Relaxed structures: NbW4S5Se5

In a sheet of NbW4S5Se5, one Se atom in 10 (site 1 of 5) was replaced by As, Br or Bi. All runs used one cell of 30 atoms, in which the atoms and the in-plane lattice relaxed.

A sheet of NbW4S5Se5, relaxed in r2SCAN:
30
Lattice="14.3276 -0.0006 0 -0.7548 6.5335 0 0 0 16.6055" pbc="T T F"
Se 9.388 1.084 6.502
Se 6.331 2.386 6.516
Se 9.01 4.351 6.502
Se 5.953 5.653 6.516
Se 12.083 3.051 6.647
Se 11.706 6.317 6.647
S 3.747 0.433 6.793
S 3.369 3.699 6.793
S 0.863 1.755 6.876
S 0.486 5.022 6.876
W 5.639 0.651 8.24
W 8.236 2.606 8.172
W 5.262 3.918 8.24
W 7.859 5.873 8.172
W 11.218 1.296 8.253
W 10.841 4.562 8.253
Nb 0.083 0.01 8.378
W 2.73 1.97 8.366
Nb -0.294 3.276 8.378
W 2.353 5.237 8.366
S 9.313 1.076 9.697
S 6.414 2.396 9.726
S 8.936 4.342 9.697
S 6.037 5.663 9.726
S 3.88 0.448 9.861
Se 11.951 3.035 9.945
S 3.503 3.715 9.861
Se 11.574 6.302 9.945
Se 0.874 1.756 10.106
Se 0.496 5.023 10.106

A sheet of NbW4S5Se5, relaxed in PBEsol:
30
Lattice="14.1327 -0.0012 0 -0.7448 6.4469 0 0 0 16.6055" pbc="T T F"
Se 9.266 1.07 6.495
Se 6.249 2.355 6.51
Se 8.894 4.294 6.495
Se 5.876 5.578 6.51
Se 11.922 3.01 6.632
Se 11.55 6.233 6.632
S 3.694 0.426 6.781
S 3.321 3.65 6.781
S 0.842 1.73 6.858
S 0.47 4.954 6.858
W 5.565 0.643 8.243
W 8.13 2.572 8.179
W 5.192 3.866 8.243
W 7.757 5.795 8.179
W 11.073 1.279 8.255
W 10.7 4.502 8.255
Nb 0.073 0.008 8.372
W 2.686 1.943 8.361
Nb -0.3 3.232 8.372
W 2.314 5.167 8.361
S 9.192 1.062 9.714
S 6.328 2.364 9.741
S 8.82 4.285 9.714
S 5.956 5.587 9.741
S 3.821 0.441 9.868
S 3.449 3.665 9.868
Se 11.794 2.995 9.96
Se 11.422 6.219 9.96
Se 0.853 1.732 10.108
Se 0.481 4.955 10.108

A sheet of NbW4S5Se5, relaxed in HSE06:
30
Lattice="14.2168 -0.0003 0 -0.7488 6.483 0 0 0 16.6055" pbc="T T F"
Se 9.313 1.076 6.506
Se 6.281 2.368 6.52
Se 8.938 4.317 6.506
Se 5.906 5.609 6.52
Se 11.988 3.027 6.648
Se 11.614 6.269 6.648
S 3.717 0.429 6.793
S 3.343 3.671 6.793
S 0.856 1.741 6.877
S 0.481 4.983 6.877
W 5.597 0.646 8.241
W 8.171 2.586 8.174
W 5.222 3.888 8.241
W 7.797 5.828 8.174
W 11.132 1.286 8.251
W 10.757 4.527 8.251
Nb 0.087 0.01 8.372
W 2.709 1.955 8.366
Nb -0.288 3.251 8.372
W 2.335 5.197 8.366
S 9.241 1.067 9.698
S 6.364 2.377 9.729
S 8.866 4.309 9.698
S 5.99 5.619 9.729
S 3.851 0.445 9.861
Se 11.862 3.012 9.939
S 3.477 3.686 9.861
Se 11.487 6.254 9.939
Se 0.865 1.742 10.099
Se 0.491 4.984 10.099

As substituting for Se (site 1 of 5) in a sheet of NbW4S5Se5, 1 in 10, relaxed in r2SCAN:
30
Lattice="14.3529 0.0058 0 -0.7532 6.5232 0 0 0 16.6055" pbc="T T F"
Se 9.399 1.088 6.487
Se 6.344 2.386 6.503
Se 9.027 4.345 6.488
Se 5.961 5.645 6.5
Se 12.113 3.051 6.651
Se 11.735 6.317 6.695
S 3.752 0.434 6.784
S 3.368 3.694 6.779
S 0.859 1.739 6.879
S 0.484 5.028 6.869
W 5.649 0.652 8.225
W 8.252 2.606 8.16
W 5.264 3.914 8.224
W 7.867 5.865 8.158
W 11.207 1.321 8.272
W 10.844 4.533 8.269
Nb 0.094 0.003 8.419
W 2.74 1.969 8.361
Nb -0.269 3.284 8.391
W 2.363 5.231 8.361
S 9.305 1.074 9.7
S 6.423 2.396 9.71
S 8.934 4.338 9.698
S 6.042 5.654 9.712
S 3.897 0.451 9.853
As 12.003 3.035 9.938
S 3.517 3.711 9.856
Se 11.604 6.298 9.959
Se 0.898 1.757 10.12
Se 0.526 5.018 10.128

As substituting for Se (site 1 of 5) in a sheet of NbW4S5Se5, 1 in 10, relaxed in PBEsol:
30
Lattice="14.1532 0.0058 0 -0.7427 6.4331 0 0 0 16.6055" pbc="T T F"
Se 9.277 1.073 6.483
Se 6.261 2.354 6.499
Se 8.908 4.287 6.484
Se 5.883 5.569 6.496
Se 11.95 3.01 6.629
Se 11.569 6.227 6.674
S 3.699 0.428 6.773
S 3.323 3.644 6.769
S 0.843 1.714 6.854
S 0.47 4.958 6.85
W 5.573 0.643 8.232
W 8.145 2.571 8.169
W 5.196 3.861 8.231
W 7.764 5.785 8.169
W 11.063 1.313 8.269
W 10.704 4.462 8.268
Nb 0.071 0.005 8.406
W 2.695 1.942 8.356
Nb -0.274 3.233 8.37
W 2.323 5.157 8.356
S 9.186 1.062 9.718
S 6.338 2.363 9.728
S 8.818 4.277 9.717
S 5.96 5.577 9.732
S 3.834 0.444 9.861
S 3.461 3.659 9.863
As 11.842 2.996 9.982
Se 11.439 6.211 9.97
Se 0.872 1.735 10.118
Se 0.503 4.944 10.122

As substituting for Se (site 1 of 5) in a sheet of NbW4S5Se5, 1 in 10, relaxed in HSE06:
30
Lattice="14.2378 0.006 0 -0.747 6.4704 0 0 0 16.6055" pbc="T T F"
Se 9.324 1.081 6.492
Se 6.293 2.367 6.505
Se 8.954 4.309 6.492
Se 5.914 5.6 6.503
Se 12.018 3.027 6.654
Se 11.644 6.265 6.697
S 3.72 0.43 6.783
S 3.339 3.664 6.778
S 0.852 1.722 6.87
S 0.477 4.989 6.866
W 5.604 0.647 8.226
W 8.184 2.586 8.163
W 5.223 3.882 8.225
W 7.805 5.817 8.161
W 11.118 1.312 8.27
W 10.755 4.495 8.269
Nb 0.091 0.007 8.417
W 2.716 1.953 8.36
Nb -0.254 3.254 8.382
W 2.342 5.188 8.36
S 9.229 1.065 9.703
S 6.371 2.377 9.714
S 8.86 4.302 9.704
S 5.993 5.608 9.715
S 3.865 0.447 9.852
As 11.909 3.013 9.939
S 3.488 3.681 9.856
Se 11.516 6.248 9.959
Se 0.891 1.743 10.116
Se 0.518 4.977 10.119

Br substituting for Se (site 1 of 5) in a sheet of NbW4S5Se5, 1 in 10, relaxed in r2SCAN:
30
Lattice="14.2944 -0.004 0 -0.7546 6.5325 0 0 0 16.6055" pbc="T T F"
Se 9.388 1.078 6.505
Se 6.328 2.386 6.51
Se 9.009 4.357 6.505
Se 5.946 5.651 6.507
Se 11.661 6.312 6.631
Se 12.059 3.048 6.682
S 3.735 0.432 6.78
S 3.358 3.697 6.783
S 0.848 1.759 6.863
S 0.473 5.013 6.864
W 5.629 0.65 8.229
W 8.231 2.606 8.173
W 5.252 3.917 8.23
W 7.839 5.87 8.178
W 11.196 1.272 8.258
W 10.815 4.58 8.258
Nb 0.055 0.006 8.372
W 2.718 1.967 8.353
Nb -0.282 3.277 8.38
W 2.341 5.237 8.354
S 9.289 1.07 9.703
S 6.401 2.394 9.717
S 8.911 4.342 9.703
S 6.014 5.659 9.72
S 3.87 0.447 9.846
S 3.49 3.712 9.846
Br 11.918 3.031 10.042
Se 11.546 6.298 9.96
Se 0.873 1.747 10.099
Se 0.494 5.031 10.099

Br substituting for Se (site 1 of 5) in a sheet of NbW4S5Se5, 1 in 10, relaxed in PBEsol:
30
Lattice="14.1005 -0.0037 0 -0.7442 6.4441 0 0 0 16.6055" pbc="T T F"
Se 9.266 1.065 6.498
Se 6.244 2.354 6.503
Se 8.893 4.298 6.498
Se 5.869 5.575 6.502
Se 11.512 6.227 6.62
Se 11.899 3.007 6.659
S 3.679 0.425 6.77
S 0.827 1.734 6.848
S 3.308 3.647 6.772
S 0.457 4.944 6.848
W 5.553 0.641 8.232
W 8.123 2.571 8.179
W 5.181 3.864 8.234
W 7.739 5.791 8.184
W 11.05 1.258 8.26
W 10.674 4.516 8.26
Nb 0.05 0.005 8.37
W 2.675 1.94 8.351
Nb -0.288 3.232 8.378
W 2.302 5.165 8.352
S 9.167 1.056 9.72
S 6.314 2.362 9.732
S 8.794 4.284 9.72
S 5.933 5.583 9.735
S 3.811 0.441 9.856
S 3.437 3.662 9.856
Br 11.763 2.991 10.025
Se 11.396 6.214 9.977
Se 0.856 1.722 10.106
Se 0.482 4.962 10.107

Br substituting for Se (site 1 of 5) in a sheet of NbW4S5Se5, 1 in 10, relaxed in HSE06:
30
Lattice="14.1809 -0.0044 0 -0.7488 6.4824 0 0 0 16.6055" pbc="T T F"
Se 9.314 1.07 6.51
Se 6.278 2.368 6.513
Se 8.939 4.323 6.51
Se 5.899 5.608 6.511
Se 11.567 6.263 6.634
Se 11.962 3.024 6.678
S 3.704 0.428 6.781
S 3.33 3.669 6.783
S 0.837 1.745 6.866
S 0.465 4.974 6.867
W 5.586 0.645 8.23
W 8.166 2.585 8.176
W 5.212 3.887 8.231
W 7.778 5.825 8.18
W 11.11 1.265 8.26
W 10.732 4.543 8.26
Nb 0.055 0.006 8.37
W 2.696 1.952 8.353
Nb -0.283 3.252 8.376
W 2.321 5.196 8.353
S 9.215 1.061 9.706
S 6.35 2.375 9.72
S 8.84 4.308 9.706
S 5.966 5.616 9.723
S 3.839 0.444 9.845
S 3.462 3.684 9.845
Br 11.824 3.008 10.027
Se 11.456 6.25 9.959
Se 0.864 1.734 10.092
Se 0.488 4.992 10.092

Bi substituting for Se (site 1 of 5) in a sheet of NbW4S5Se5, 1 in 10, relaxed in r2SCAN:
30
Lattice="14.1966 0.0113 0 -0.7425 6.4987 0 0 0 16.6055" pbc="T T F"
Se 9.318 1.077 6.476
Se 6.279 2.378 6.523
Se 11.987 3.036 6.546
Se 8.958 4.333 6.483
Se 5.91 5.627 6.521
Se 11.598 6.296 6.575
S 3.702 0.438 6.781
S 0.837 1.769 6.824
S 3.335 3.686 6.792
S 0.479 4.988 6.813
W 11.153 1.327 8.212
W 8.198 2.591 8.166
W 10.824 4.522 8.201
W 7.813 5.847 8.176
W 5.583 0.649 8.25
Nb 13.813 3.289 8.317
W 5.22 3.906 8.25
Nb -0.714 6.498 8.336
W 2.689 1.963 8.361
W 2.316 5.22 8.36
S 9.27 1.091 9.696
S 6.376 2.388 9.73
S 8.923 4.303 9.683
S 5.998 5.637 9.743
S 3.822 0.452 9.874
S 3.451 3.699 9.869
Se 11.5 6.277 9.933
Se 0.803 1.747 10.079
Se 0.442 5.006 10.086
Bi 11.847 3.018 10.495

Bi substituting for Se (site 1 of 5) in a sheet of NbW4S5Se5, 1 in 10, relaxed in PBEsol:
30
Lattice="14.0089 0.0057 0 -0.7352 6.3841 0 0 0 16.6055" pbc="T T F"
Se 9.212 1.059 6.466
Se 6.197 2.335 6.512
Se 11.831 2.986 6.517
Se 8.845 4.264 6.468
Se 5.834 5.527 6.511
Se 11.449 6.178 6.552
S 3.65 0.423 6.769
S 0.819 1.726 6.799
S 3.281 3.617 6.781
S 0.455 4.895 6.797
W 11.026 1.302 8.203
W 8.092 2.551 8.169
W 10.672 4.443 8.201
W 7.713 5.745 8.183
Nb 0.004 0.001 8.342
W 5.512 0.636 8.251
Nb 13.626 3.202 8.31
W 5.149 3.834 8.25
W 2.639 1.917 8.357
W 2.269 5.124 8.357
S 9.161 1.082 9.707
S 6.292 2.345 9.744
S 8.802 4.228 9.703
S 5.919 5.538 9.758
S 3.767 0.438 9.882
S 3.398 3.629 9.874
Se 11.349 6.165 9.986
Se 0.791 1.705 10.093
Se 0.423 4.91 10.094
Bi 11.712 2.973 10.514

Bi substituting for Se (site 1 of 5) in a sheet of NbW4S5Se5, 1 in 10, relaxed in HSE06:
30
Lattice="14.0492 0.0192 0 -0.7311 6.4416 0 0 0 16.6055" pbc="T T F"
Se 9.227 1.07 6.493
Se 6.217 2.362 6.54
Se 11.873 3.013 6.518
Se 8.874 4.297 6.503
Se 5.855 5.581 6.54
Se 11.478 6.239 6.566
S 3.665 0.444 6.786
S 0.836 1.752 6.778
S 3.297 3.658 6.802
S 0.479 4.956 6.777
W 11.054 1.33 8.213
W 8.118 2.57 8.182
W 10.736 4.469 8.204
W 7.743 5.798 8.195
Nb 14.044 0.035 8.315
W 5.526 0.649 8.264
Nb -0.36 3.249 8.264
W 5.167 3.874 8.265
W 2.644 1.944 8.361
W 2.284 5.188 8.358
S 9.186 1.084 9.714
S 6.311 2.371 9.75
S 8.846 4.266 9.702
S 5.939 5.591 9.761
S 3.77 0.453 9.881
S 3.401 3.672 9.871
Se 11.388 6.224 9.929
Se 0.762 1.734 10.071
Se 0.413 4.966 10.059
Bi 11.756 2.989 10.49
